Relaxed structures: NiCu4Al2

The amount of Pd in NiCu4Al2 was varied, by putting it in place of one Cu atom (site 1 of 4) in cells of 28 and 7 atoms. In each cell the atoms and the lattice relaxed.

Pd substituting for Cu (site 1 of 4) in NiCu4Al2 (R3m), 6.25% Pd, relaxed in r2SCAN:
{"group": "R3m", "cell": {"a": 5.311, "c": 42.519}, "sites": [["Al", "3a", 0, 0, 0.1453], ["Al", "3a", 0, 0, 0.9998], ["Al", "9b", 0, 0.5, 0.1451], ["Al", "9b", 0.1678, 0.3357, 0.3335], ["Cu", "3a", 0, 0, 0.4298], ["Cu", "3a", 0, 0, 0.5699], ["Cu", "3a", 0, 0, 0.7153], ["Cu", "9b", 0.0041, 0.5021, 0.5692], ["Cu", "9b", 0.1668, 0.3336, 0.0484], ["Cu", "9b", 0.167, 0.3341, 0.6173], ["Cu", "9b", 0.1671, 0.3342, 0.763], ["Ni", "3a", 0, 0, 0.8559], ["Ni", "9b", 0.1673, 0.3345, 0.1896], ["Pd", "3a", 0, 0, 0.286]]}

Pd substituting for Cu (site 1 of 4) in NiCu4Al2 (R3m), 6.25% Pd, relaxed in PBEsol:
{"group": "R3m", "cell": {"a": 5.302, "c": 42.348}, "sites": [["Al", "3a", 0, 0, 0.0002], ["Al", "3a", 0, 0, 0.8548], ["Al", "9b", 0.0024, 0.5012, 0.9999], ["Al", "9b", 0.1667, 0.3333, 0.1883], ["Cu", "3a", 0, 0, 0.2847], ["Cu", "3a", 0, 0, 0.4301], ["Cu", "3a", 0, 0, 0.5703], ["Cu", "9b", 0.0004, 0.5002, 0.2849], ["Cu", "9b", 0.0008, 0.5004, 0.5704], ["Cu", "9b", 0.0008, 0.5004, 0.7161], ["Cu", "9b", 0.1685, 0.3371, 0.7641], ["Ni", "3a", 0, 0, 0.1439], ["Ni", "9b", 0.0011, 0.5005, 0.1437], ["Pd", "3a", 0, 0, 0.7141]]}

Pd substituting for Cu (site 1 of 4) in NiCu4Al2 (R3m), 6.25% Pd, relaxed in r2SCAN+rVV10:
{"group": "R3m", "cell": {"a": 5.292, "c": 42.399}, "sites": [["Al", "3a", 0, 0, 0.1453], ["Al", "3a", 0, 0, 0.9997], ["Al", "9b", 0, 0.5, 0.145], ["Al", "9b", 0.1678, 0.3357, 0.3335], ["Cu", "3a", 0, 0, 0.4297], ["Cu", "3a", 0, 0, 0.5699], ["Cu", "3a", 0, 0, 0.7153], ["Cu", "9b", 0.0041, 0.5021, 0.5692], ["Cu", "9b", 0.1668, 0.3336, 0.0484], ["Cu", "9b", 0.167, 0.3341, 0.6173], ["Cu", "9b", 0.1671, 0.3342, 0.7629], ["Ni", "3a", 0, 0, 0.856], ["Ni", "9b", 0.1673, 0.3345, 0.1897], ["Pd", "3a", 0, 0, 0.2859]]}

Pd substituting for Cu (site 1 of 4) in NiCu4Al2 (R3m), 25% Pd, relaxed in r2SCAN:
7
Lattice="-2.709 0 0 1.3545 -2.3461 0 1.3545 0.782 14.1019" pbc="T T T"
Al 0 0 0.038
Cu 0 -1.564 2.06
Cu -1.355 -0.782 4.07
Al 0 0 6.121
Ni 0 -1.564 7.985
Cu 1.355 -0.782 9.927
Pd 0 0 12.104

Pd substituting for Cu (site 1 of 4) in NiCu4Al2 (R3m), 25% Pd, relaxed in PBEsol:
7
Lattice="-2.7021 0 0 1.351 -2.3401 0 1.351 0.78 14.0421" pbc="T T T"
Al 0 0 0.036
Cu 0 -1.56 2.052
Cu -1.351 -0.78 4.05
Al 0 0 6.093
Ni 0 -1.56 7.957
Cu 1.351 -0.78 9.891
Pd 0 0 12.047

Pd substituting for Cu (site 1 of 4) in NiCu4Al2 (R3m), 25% Pd, relaxed in r2SCAN+rVV10:
7
Lattice="-2.6986 0 0 1.3493 -2.337 0 1.3493 0.779 14.0653" pbc="T T T"
Al 0 0 0.039
Cu 0 -1.558 2.057
Cu -1.349 -0.779 4.057
Al 0 0 6.105
Ni 0 -1.558 7.968
Cu 1.349 -0.779 9.903
Pd 0 0 12.067
